Relaxed structures: ErPb15S16

A second Er atom was put on Pb sites at different distances from the first, in Er-doped PbS. All runs used one cell of 32 atoms, in which the atoms and the lattice relaxed.

ErPb15S16 (Im-3m), spin-polarized, relaxed in PBEsol:
{"group": "Im-3m", "cell": {"a": 11.776}, "sites": [["Er", "2a", 0, 0, 0], ["Pb", "6b", 0, 0, 0.5], ["Pb", "24h", 0, 0.2496, 0.2496], ["S", "8c", 0.25, 0.25, 0.25], ["S", "12d", 0, 0.25, 0.5], ["S", "12e", 0, 0, 0.2399]]}

ErPb15S16 (Im-3m), spin-polarized, relaxed in r2SCAN:
{"group": "Im-3m", "cell": {"a": 11.918}, "sites": [["Er", "2a", 0, 0, 0], ["Pb", "6b", 0, 0, 0.5], ["Pb", "24h", 0, 0.2497, 0.2497], ["S", "8c", 0.25, 0.25, 0.25], ["S", "12d", 0, 0.25, 0.5], ["S", "12e", 0, 0, 0.2387]]}

ErPb7S8 (I4/mmm), far pair, spin-polarized, relaxed in PBEsol:
{"group": "I4/mmm", "cell": {"a": 11.741, "c": 11.75}, "sites": [["Er", "2a", 0, 0, 0], ["Er", "2b", 0, 0, 0.5], ["Pb", "4c", 0, 0.5, 0], ["Pb", "8h", 0.25, 0.25, 0], ["Pb", "16n", 0, 0.2492, 0.25], ["S", "4d", 0, 0.5, 0.25], ["S", "4e", 0, 0, 0.25], ["S", "8f", 0.25, 0.25, 0.25], ["S", "8i", 0, 0.2401, 0], ["S", "8j", 0, 0.2399, 0.5]]}
